Crystal record: MoNb2Ru3 (P4/mmm)

MoNb2Ru3 was built from TiNb2Ru3 (P4/mmm) by replacing Ti by Mo.

We optimised the atoms and lattice with plane-wave r2SCAN in our DFT code, keeping the symmetry. For comparison we relaxed it with the hybrid HSE06 (our DFT code) and PBEsol (our DFT code).

Computing times, on virtual CPUs of a shared AMD EPYC server
Method | k-points | One run
r2SCAN (our DFT code) | 13×13×4 | 56 s on 1 CPU
r2SCAN (VASP) | 13×13×4 | not given
PBEsol (our DFT code) | 13×13×4 | 36 s on 1 CPU
HSEsol (our DFT code) | 11×11×3 | 47 s on 4 CPUs
HSE06 (our DFT code) | 11×11×3 | 67 s on 4 CPUs
One run is the wall time to compute the 6-atom cell from scratch, at fixed geometry with those k-points, plus any analysis of its bands, orbitals and charges, which differs between methods.

A machine-learned potential finds that this structure, once disturbed, distorts and gains at least 29 meV per atom. HSE06 tends to make a metal's bands too wide and its moments too large, so a GGA is often nearer to measurement. The density of states is a broadened average over interpolated bands, and can be 20% or more from the value at the Fermi level itself.

data_MoNb2Ru3
_symmetry_space_group_name_H-M 'P4/mmm'
_symmetry_Int_Tables_number 123
_cell_length_a 2.956
_cell_length_b 2.956
_cell_length_c 10.581
_cell_angle_alpha 90
_cell_angle_beta 90
_cell_angle_gamma 90
loop_
_atom_site_label
_atom_site_fract_x
_atom_site_fract_y
_atom_site_fract_z
Mo1 0 0 0
Nb1 0 0 0.3336
Ru1 0.5 0.5 0.5
Ru2 0.5 0.5 0.16

At 0 K, PBEsol finds no imaginary vibration at the zone centre, though HSE06 finds it unstable, with imaginary vibration at the zone centre (down to 127i cm⁻¹).

Property | Method and value
Formation energy (eV/atom) | r2SCAN gives −0.069, HSE06 gives −0.109, PBEsol gives −0.039
Volume per atom (Å³) | r2SCAN gives 15.41, HSE06 gives 15.16, PBEsol gives 15.12
Bulk modulus (GPa) | PBEsol gives 264
Density of states at E_F (states/eV per atom) | r2SCAN gives 1.20, HSE06 gives 0.97, PBEsol gives 1.22
Shear modulus (GPa) | PBEsol gives 56
Debye temperature from elasticity (K) | PBEsol gives 311

It has no band gap in r2SCAN, and the states at the Fermi level are mainly Ru d and Nb d. It has none in HSEsol or HSE06 either.